Relaxed structures: Nb2PdAl3

Films of Nb2PdAl3 with (10-10) faces were cut to different thicknesses. Each has the bulk's composition, and bare surfaces. Indices refer to the conventional cell of the ordered crystal (P63/mmc). The in-plane lattice was held at the bulk's, and all atoms relaxed.

The (10-10) surface of Nb2PdAl3 (P63/mmc), 4.5 Å film, relaxed in r2SCAN (VASP):
12
Lattice="5.2083 0 0 0 7.9528 0 0 0 16.0777" pbc="T T F"
Al 2.604 1.988 6.471
Nb 0 0.573 6.859
Nb 0 3.403 6.859
Al 1.256 5.965 7.125
Al 3.953 5.965 7.125
Pd 2.604 0 8.039
Pd 2.604 3.976 8.039
Al 1.256 1.988 8.953
Al 3.953 1.988 8.953
Nb 0 4.55 9.219
Nb 0 7.379 9.219
Al 2.604 5.965 9.607

The (10-10) surface of Nb2PdAl3 (P63/mmc), 4.5 Å film, relaxed in PBEsol (GPAW):
12
Lattice="5.1961 0 0 0 7.9046 0 0 0 16.0777" pbc="T T F"
Al 2.598 1.976 6.466
Nb 0 0.619 6.911
Nb 0 3.333 6.911
Al 1.257 5.928 7.039
Al 3.939 5.928 7.039
Pd 2.598 0 8.039
Pd 2.598 3.952 8.039
Al 1.257 1.976 9.039
Al 3.939 1.976 9.039
Nb 0 4.571 9.166
Nb 0 7.285 9.166
Al 2.598 5.928 9.612

The (10-10) surface of Nb2PdAl3 (P63/mmc), 9.0 Å film, relaxed in r2SCAN (VASP):
24
Lattice="5.2083 0 0 0 7.9528 0 0 0 20.5734" pbc="T T F"
Al 2.604 1.988 6.404
Nb 0 0.641 6.83
Nb 0 3.336 6.83
Al 1.215 5.965 7.215
Al 3.994 5.965 7.215
Pd 2.604 4.007 7.919
Pd 2.604 7.923 7.919
Al 1.303 1.988 8.872
Al 3.905 1.988 8.872
Nb 0 4.512 9.524
Al 2.604 5.965 9.504
Nb 0 7.417 9.524
Nb 2.604 0.536 11.049
Nb 2.604 3.441 11.049
Al 0 1.988 11.069
Al 1.301 5.965 11.701
Al 3.907 5.965 11.701
Pd 0 0.03 12.654
Pd 0 3.946 12.654
Al 1.389 1.988 13.359
Al 3.819 1.988 13.359
Nb 2.604 4.617 13.743
Nb 2.604 7.312 13.743
Al 0 5.965 14.17

The (10-10) surface of Nb2PdAl3 (P63/mmc), 9.0 Å film, relaxed in PBEsol (GPAW):
24
Lattice="5.1961 0 0 0 7.9046 0 0 0 20.5734" pbc="T T F"
Al 2.598 1.976 6.385
Nb 0 0.658 6.875
Nb 0 3.294 6.875
Al 1.215 5.928 7.18
Al 3.981 5.928 7.18
Pd 2.598 3.976 7.931
Pd 2.598 7.881 7.931
Al 1.303 1.976 8.896
Al 3.893 1.976 8.896
Nb 0 4.492 9.518
Al 2.598 5.928 9.491
Nb 0 7.365 9.518
Nb 2.598 0.539 11.056
Al 0 1.976 11.082
Nb 2.598 3.413 11.056
Al 1.295 5.928 11.678
Al 3.901 5.928 11.678
Pd 0 0.023 12.642
Pd 0 3.929 12.642
Al 1.383 1.976 13.393
Al 3.814 1.976 13.393
Nb 2.598 4.611 13.699
Nb 2.598 7.246 13.699
Al 0 5.928 14.189

The (10-10) surface of Nb2PdAl3 (P63/mmc), 13.5 Å film, relaxed in r2SCAN (VASP):
36
Lattice="5.2083 0 0 0 7.9528 0 0 0 25.069" pbc="T T F"
Al 2.604 1.988 6.394
Nb 0 0.639 6.817
Nb 0 3.337 6.817
Al 1.214 5.965 7.215
Al 3.994 5.965 7.215
Pd 2.604 4.008 7.92
Pd 2.604 7.921 7.92
Al 1.301 1.988 8.853
Al 3.907 1.988 8.853
Nb 0 4.507 9.522
Al 2.604 5.965 9.522
Nb 0 7.422 9.522
Nb 2.604 0.576 11.041
Al 0 1.988 11.026
Nb 2.604 3.4 11.041
Al 1.335 5.965 11.742
Al 3.874 5.965 11.742
Pd 0 0 12.535
Pd 0 3.976 12.535
Al 1.335 1.988 13.327
Al 3.874 1.988 13.327
Nb 2.604 4.552 14.028
Al 0 5.965 14.043
Nb 2.604 7.377 14.028
Nb 0 0.531 15.547
Al 2.604 1.988 15.547
Nb 0 3.446 15.547
Al 1.301 5.965 16.216
Al 3.907 5.965 16.216
Pd 2.604 0.031 17.149
Pd 2.604 3.945 17.149
Al 1.214 1.988 17.854
Al 3.994 1.988 17.854
Nb 0 4.615 18.252
Nb 0 7.314 18.252
Al 2.604 5.965 18.675

The (10-10) surface of Nb2PdAl3 (P63/mmc), 13.5 Å film, relaxed in PBEsol (GPAW):
36
Lattice="5.1961 0 0 0 7.9046 0 0 0 25.069" pbc="T T F"
Al 2.598 1.976 6.379
Nb 0 0.655 6.855
Nb 0 3.297 6.855
Al 1.214 5.928 7.19
Al 3.982 5.928 7.19
Pd 2.598 3.979 7.941
Pd 2.598 7.878 7.941
Al 1.3 1.976 8.87
Al 3.896 1.976 8.87
Nb 0 4.488 9.526
Al 2.598 5.928 9.521
Nb 0 7.369 9.526
Nb 2.598 0.577 11.049
Al 0 1.976 11.03
Nb 2.598 3.375 11.049
Al 1.334 5.928 11.737
Al 3.862 5.928 11.737
Pd 0 0 12.535
Pd 0 3.952 12.535
Al 1.334 1.976 13.332
Al 3.862 1.976 13.332
Nb 2.598 4.529 14.02
Al 0 5.928 14.039
Nb 2.598 7.328 14.02
Nb 0 0.535 15.543
Al 2.598 1.976 15.548
Nb 0 3.417 15.543
Al 1.3 5.928 16.199
Al 3.896 5.928 16.199
Pd 2.598 0.027 17.128
Pd 2.598 3.926 17.128
Al 1.214 1.976 17.879
Al 3.982 1.976 17.879
Nb 0 4.607 18.214
Nb 0 7.25 18.214
Al 2.598 5.928 18.69
